Relaxed structures: SnSi2

The crystal structure of SnSi2 was changed from I-4m2 to MoSi2 type or fluorite. The composition was held, and the atoms and the lattice relaxed within each structure's symmetry.

SnSi2 (I-4m2), relaxed in PBE (VASP):
{"group": "I-4m2", "cell": {"a": 4.139, "c": 17.63}, "sites": [["Si", "2b", 0, 0, 0.5], ["Si", "2c", 0, 0.5, 0.25], ["Si", "4e", 0, 0, 0.1773], ["Sn", "4f", 0, 0.5, 0.5882]]}

SnSi2 (I4/mmm), relaxed in PBE (VASP):
{"group": "I4/mmm", "cell": {"a": 3.366, "c": 10.466}, "sites": [["Si", "4e", 0, 0, 0.2891], ["Sn", "2a", 0, 0, 0]]}
